Zn7S4Se3 (R3m)

The starting structure is that of ZnS (R3m), with 3/7 of the S replaced by Se in one ordered arrangement.

Method
Structure relaxed by PBEsol in the program VASP. Also run on that structure: mBJ (VASP). Relaxed separately: the machine-learned potential PET-OMat-S.

Computing times, on virtual CPUs of a shared server
Method | k-points | One run
PBEsol (VASP) | 7×7×7 | 3.8 min on 6 CPUs
mBJ (VASP) | 7×7×7 | 3.1 min on 8 CPUs
PET-OMat-S | n/a | under 1 s on 1 CPU
One run is the wall time to compute the 14-atom cell from scratch, at fixed geometry with those k-points, plus any analysis of its bands, orbitals and charges, which differs between methods.

The formation energy's elemental references include the S8 molecule.

Properties
Band gap (eV): PBEsol gives 1.39, mBJ gives 2.99
Formation energy (eV/atom): PBEsol gives −0.737, PET-OMat-S gives −0.760
Volume per atom (Å³): PBEsol gives 20.57, PET-OMat-S gives 21.65
Bulk modulus (GPa): PET-OMat-S gives 62
Harmonic-mean electron mass (m_e): PBEsol gives 0.136, mBJ gives 0.243

In PBEsol the gap is direct; the valence edge is mainly Se p; the conduction edge is mainly Zn s and S s. The force field Stillinger-Weber disagrees on the bulk modulus, giving 84 GPa.

Stability
At 0 K, PET-OMat-S finds no imaginary vibration in a supercell of 56 atoms.

Structure
The crystal is trigonal (R3m). Its primitive cell in fractional coordinates:
a, b, c = 3.87, 3.87, 22.313 Å; α, β, γ = 94.97°, 90°, 120°
S 0.9662 0.9323 0.8985
S 0.1538 0.3076 0.4614
S 0.058 0.116 0.174
S 0.6787 0.3574 0.0361
Zn 0.0011 0.0022 0.0033
Zn 0.2887 0.5773 0.866
Zn 0.572 0.144 0.716
Zn 0.1886 0.3772 0.5658
Zn 0.4762 0.9525 0.4287
Zn 0.0928 0.1855 0.2783
Zn 0.7137 0.4274 0.1411
Se 0.252 0.504 0.756
Se 0.5354 0.0709 0.6063
Se 0.4395 0.879 0.3185